Magnetic moments of Mn2Ga7Pb3 (C2/c)

The starting structure is that of Mg3Co2Ga7 (C2/c), with Co replaced by Mn, and Mg replaced by Pb.

VASP relaxed the atoms and the lattice in PBE, with PBE PAW potentials (Mn_pv, Ga_d, Pb_d), a 520 eV cutoff, Gaussian smearing of 0.1 eV and 4×4×3 k-points along the computed cell's own vectors. The spins are collinear and spin–orbit coupling is left out, so no moment has an orbital part. An atom's moment is the part within a sphere round it, so the atoms' moments needn't add up to the cell's. In a test, such moments on V to Ni lay typically 0.2 to 0.4 μB from measured ordered moments. In a test, a search of spin orders like the one below ended with antiparallel spins for three in four known antiferromagnets, and with parallel ones for seven in eight ferromagnets.

Computing times, on virtual CPUs of a shared Intel Xeon server
Method | k-points | Work | Runs | Total CPU time
PBE (VASP) | 4×4×3 | 1 cell of 24 atoms, relaxed | 5 | 6.8 h
A total includes any relaxation, mostly from another method's geometry, and further runs for band edges, spin states, other properties or references, whose cells and meshes can differ.

The PBE formation energy is against the pure elements, each relaxed by the same method, and has no fitted corrections. In a test on known compounds, such values lay typically 0.05 eV per atom from measured enthalpies, and over 0.18 in one case of ten.

The crystal is monoclinic (C2/c). Its 24-atom cell in extended XYZ format, in Å:
24
Lattice="4.8566 -5.0813 -0.0175 4.8566 5.0813 -0.0175 -0.6921 0 9.9719" pbc="T T T"
Mn 6.944 -2.349 3.64
Mn 2.423 -2.349 1.311
Mn 2.077 2.349 6.297
Mn 6.598 2.349 8.626
Ga 4.338 2.8 7.461
Ga 4.012 1.376 4.871
Ga 2.206 1.826 8.962
Ga 2.552 -1.826 3.976
Ga 3.666 -1.376 9.857
Ga 0.482 -0.646 9.633
Ga 8.193 -0.646 5.29
Ga 6.469 1.826 5.961
Ga 6.815 -1.826 0.975
Ga 0.828 0.646 4.647
Ga 8.539 0.646 0.304
Ga 5.009 -1.376 5.066
Ga 5.355 1.376 0.08
Ga 4.684 -2.8 2.476
Pb 2.607 -0.493 6.996
Pb 4.338 -3.673 7.461
Pb 6.068 -0.493 7.927
Pb 4.684 3.673 2.476
Pb 2.953 0.493 2.01
Pb 6.414 0.493 2.941

Spin moments in μB, in the same order of atoms:
PBE: 2.72 2.72 2.72 2.72 −0.06 −0.04 −0.02 −0.02 −0.04 −0.04 −0.04 −0.02 −0.02 −0.04 −0.04 −0.04 −0.04 −0.06 −0.02 −0.02 −0.02 −0.02 −0.02 −0.02

Net spin moment of the 24-atom cell: PBE gives 10.14 μB
Formation energy: PBE gives 0.069 eV/atom
Volume: PBE gives 20.50 Å³ per atom

In PBE the state given has parallel spins, and no gap or one of under 0.1 eV. Its spins started with sizes of 4 μB on Mn. The crystal was first relaxed from a start with parallel spins, and two other patterns of signs were then tried at that geometry. The first state is the one given. The nearest other had antiparallel spins that cancel, and lay 18 meV per atom of Mn above it. An order that wasn't tried may lie lower. The relaxation kept the symmetry of the atoms and their starting spins. Any distortions of under 0.02 Å were then averaged out.

As the formation energy is positive, the crystal is unstable against its elements in this method.